Relaxed structures: PtPd2NiSi2

In PtPd2NiSi2, one Pt atom in 4 was replaced by Al, Ag or Au. All runs used one cell of 24 atoms, in which the atoms and the lattice relaxed.

PtPd2NiSi2 (P-4m2), relaxed in PBEsol (VASP):
{"group": "P-4m2", "cell": {"a": 3.968, "c": 5.505}, "sites": [["Ni", "1d", 0, 0, 0.5], ["Pd", "1a", 0, 0, 0], ["Pd", "1c", 0.5, 0.5, 0.5], ["Pt", "1b", 0.5, 0.5, 0], ["Si", "2g", 0, 0.5, 0.74]]}

Al substituting for Pt in PtPd2NiSi2 (P-4m2), 1 in 4, relaxed in PBEsol (VASP):
{"group": "I-4m2", "cell": {"a": 7.816, "c": 11.429}, "sites": [["Al", "2b", 0, 0, 0.5], ["Ni", "8h", 0.2483, 0.2517, 0.75], ["Pd", "2c", 0, 0.5, 0.25], ["Pd", "2d", 0, 0.5, 0.75], ["Pd", "4e", 0, 0, 0.2522], ["Pd", "8g", 0.2433, 0.2433, 0.5], ["Pt", "2a", 0, 0, 0], ["Pt", "4f", 0, 0.5, 0.5013], ["Si", "8i", 0, 0.2484, 0.8717], ["Si", "8i", 0, 0.2561, 0.3655]]}

Ag substituting for Pt in PtPd2NiSi2 (P-4m2), 1 in 4, relaxed in PBEsol (VASP):
{"group": "I-4m2", "cell": {"a": 7.968, "c": 11.016}, "sites": [["Ag", "2a", 0, 0, 0], ["Ni", "8h", 0.2488, 0.2512, 0.25], ["Pd", "2c", 0, 0.5, 0.25], ["Pd", "2d", 0, 0.5, 0.75], ["Pd", "4e", 0, 0, 0.2487], ["Pd", "8g", 0.2482, 0.2482, 0], ["Pt", "2b", 0, 0, 0.5], ["Pt", "4f", 0, 0.5, 0.0003], ["Si", "8i", 0, 0.249, 0.3709], ["Si", "8i", 0, 0.2556, 0.866]]}

Au substituting for Pt in PtPd2NiSi2 (P-4m2), 1 in 4, relaxed in PBEsol (VASP):
{"group": "I-4m2", "cell": {"a": 7.985, "c": 10.976}, "sites": [["Au", "2a", 0, 0, 0], ["Ni", "8h", 0.2493, 0.2507, 0.25], ["Pd", "2c", 0, 0.5, 0.25], ["Pd", "2d", 0, 0.5, 0.75], ["Pd", "4e", 0, 0, 0.2493], ["Pd", "8g", 0.2491, 0.2491, 0], ["Pt", "2b", 0, 0, 0.5], ["Pt", "4f", 0, 0.5, 0.0003], ["Si", "8i", 0, 0.2496, 0.3706], ["Si", "8i", 0, 0.2549, 0.8667]]}
